Relaxed structures: Ge3Si5

In Ge3Si5, every Si atom was replaced by Sn or Pb. Each began in the structure of Ge3Si5, and the atoms and the lattice relaxed within its symmetry.

Ge3Si5 (R3m), relaxed in LDA (VASP):
{"group": "R3m", "cell": {"a": 3.889, "c": 38.08}, "sites": [["Ge", "3a", 0, 0, 0.1258], ["Ge", "3a", 0, 0, 0.4364], ["Ge", "3a", 0, 0, 0.9379], ["Si", "3a", 0, 0, 0.1886], ["Si", "3a", 0, 0, 0.3736], ["Si", "3a", 0, 0, 0.6257], ["Si", "3a", 0, 0, 0.6872], ["Si", "3a", 0, 0, 0.8749]]}

Ge3Sn5 (R3m), relaxed in r2SCAN (our DFT code):
{"group": "R3m", "cell": {"a": 4.421, "c": 43.506}, "sites": [["Ge", "3a", 0, 0, 0.123], ["Ge", "3a", 0, 0, 0.4405], ["Ge", "3a", 0, 0, 0.9365], ["Sn", "3a", 0, 0, 0.1841], ["Sn", "3a", 0, 0, 0.3795], ["Sn", "3a", 0, 0, 0.6228], ["Sn", "3a", 0, 0, 0.688], ["Sn", "3a", 0, 0, 0.8756]]}

Ge3Sn5 (R3m), relaxed in PBEsol (our DFT code):
{"group": "R3m", "cell": {"a": 4.4, "c": 43.472}, "sites": [["Ge", "3a", 0, 0, 0.0634], ["Ge", "3a", 0, 0, 0.5592], ["Ge", "3a", 0, 0, 0.8773], ["Sn", "3a", 0, 0, 0.1242], ["Sn", "3a", 0, 0, 0.3122], ["Sn", "3a", 0, 0, 0.3772], ["Sn", "3a", 0, 0, 0.6202], ["Sn", "3a", 0, 0, 0.8163]]}

Ge3Sn5 (R3m), relaxed in LDA (VASP):
{"group": "R3m", "cell": {"a": 4.375, "c": 43.209}, "sites": [["Ge", "3a", 0, 0, 0.0634], ["Ge", "3a", 0, 0, 0.5593], ["Ge", "3a", 0, 0, 0.8773], ["Sn", "3a", 0, 0, 0.1242], ["Sn", "3a", 0, 0, 0.3122], ["Sn", "3a", 0, 0, 0.3771], ["Sn", "3a", 0, 0, 0.6203], ["Sn", "3a", 0, 0, 0.8163]]}

Ge3Sn5 (R3m), relaxed in HSE06 (our DFT code):
{"group": "R3m", "cell": {"a": 4.417, "c": 43.446}, "sites": [["Ge", "3a", 0, 0, 0.0635], ["Ge", "3a", 0, 0, 0.5597], ["Ge", "3a", 0, 0, 0.8768], ["Sn", "3a", 0, 0, 0.1245], ["Sn", "3a", 0, 0, 0.312], ["Sn", "3a", 0, 0, 0.3772], ["Sn", "3a", 0, 0, 0.6208], ["Sn", "3a", 0, 0, 0.8156]]}

Ge3Pb5 (R3m), unstable to distortion according to a learned potential, relaxed in PBEsol (our DFT code):
{"group": "R3m", "cell": {"a": 4.502, "c": 46.224}, "sites": [["Ge", "3a", 0, 0, 0.0642], ["Ge", "3a", 0, 0, 0.5574], ["Ge", "3a", 0, 0, 0.8787], ["Pb", "3a", 0, 0, 0.1228], ["Pb", "3a", 0, 0, 0.3131], ["Pb", "3a", 0, 0, 0.3779], ["Pb", "3a", 0, 0, 0.6167], ["Pb", "3a", 0, 0, 0.8193]]}

Ge3Pb5 (R3m), unstable to distortion according to a learned potential, relaxed in LDA (VASP):
{"group": "R3m", "cell": {"a": 4.475, "c": 45.749}, "sites": [["Ge", "3a", 0, 0, 0.0641], ["Ge", "3a", 0, 0, 0.5574], ["Ge", "3a", 0, 0, 0.8787], ["Pb", "3a", 0, 0, 0.1232], ["Pb", "3a", 0, 0, 0.3129], ["Pb", "3a", 0, 0, 0.3776], ["Pb", "3a", 0, 0, 0.6171], ["Pb", "3a", 0, 0, 0.8189]]}

Ge3Pb5 (R3m), unstable to distortion according to a learned potential, relaxed in HSE06 (our DFT code):
{"group": "R3m", "cell": {"a": 4.535, "c": 46.108}, "sites": [["Ge", "3a", 0, 0, 0.1218], ["Ge", "3a", 0, 0, 0.4423], ["Ge", "3a", 0, 0, 0.9359], ["Pb", "3a", 0, 0, 0.1814], ["Pb", "3a", 0, 0, 0.3825], ["Pb", "3a", 0, 0, 0.6221], ["Pb", "3a", 0, 0, 0.6871], ["Pb", "3a", 0, 0, 0.8769]]}
